Relaxed structures: SiGe

The amount of In in SiGe was varied, by putting it in place of one Si atom (next to 4 Ge) in cells of 32 and 8 atoms. In each cell the atoms and the lattice relaxed.

SiGe (P-6m2), relaxed in PBEsol (GPAW):
{"group": "P-6m2", "cell": {"a": 3.922, "c": 12.861}, "sites": [["Ge", "2g", 0, 0, 0.155], ["Ge", "2i", "2/3", "1/3", 0.4037], ["Si", "2g", 0, 0, 0.3417], ["Si", "2h", "1/3", "2/3", 0.092]]}

In substituting for Si (next to 4 Ge) in SiGe (P-6m2), 6.25% In, relaxed in PBEsol (GPAW):
{"group": "P3m1", "cell": {"a": 7.87, "c": 12.986}, "sites": [["Ge", "1a", 0, 0, 0.1423], ["Ge", "1a", 0, 0, 0.8444], ["Ge", "1b", "1/3", "2/3", 0.4052], ["Ge", "1b", "1/3", "2/3", 0.5971], ["Ge", "3d", 0, 0.5, 0.155], ["Ge", "3d", 0.3372, 0.1686, 0.5983], ["Ge", "3d", 0.3482, 0.1741, 0.4098], ["Ge", "3d", 0.5001, 0.0002, 0.8448], ["In", "1a", 0, 0, 0.3369], ["Si", "1a", 0, 0, 0.658], ["Si", "1c", "2/3", "1/3", 0.0918], ["Si", "1c", "2/3", "1/3", 0.9085], ["Si", "3d", 0.0006, 0.5003, 0.6607], ["Si", "3d", 0.1677, 0.3355, 0.9067], ["Si", "3d", 0.1679, 0.3357, 0.0884], ["Si", "3d", 0.5004, 0.0008, 0.3415]]}

In substituting for Si (next to 4 Ge) in SiGe (P-6m2), 25% In, spin-polarized, relaxed in PBEsol (GPAW):
8
Lattice="3.9397 0 0 -1.9699 3.4119 0 0 0 13.5737" pbc="T T T"
Si 0 2.275 1.067
Ge 0 0 1.875
In 0 0 4.48
Ge 1.97 1.137 5.819
Ge 1.97 1.137 8.257
Si 0 0 9.062
Ge 0 0 11.464
Si 0 2.275 12.27
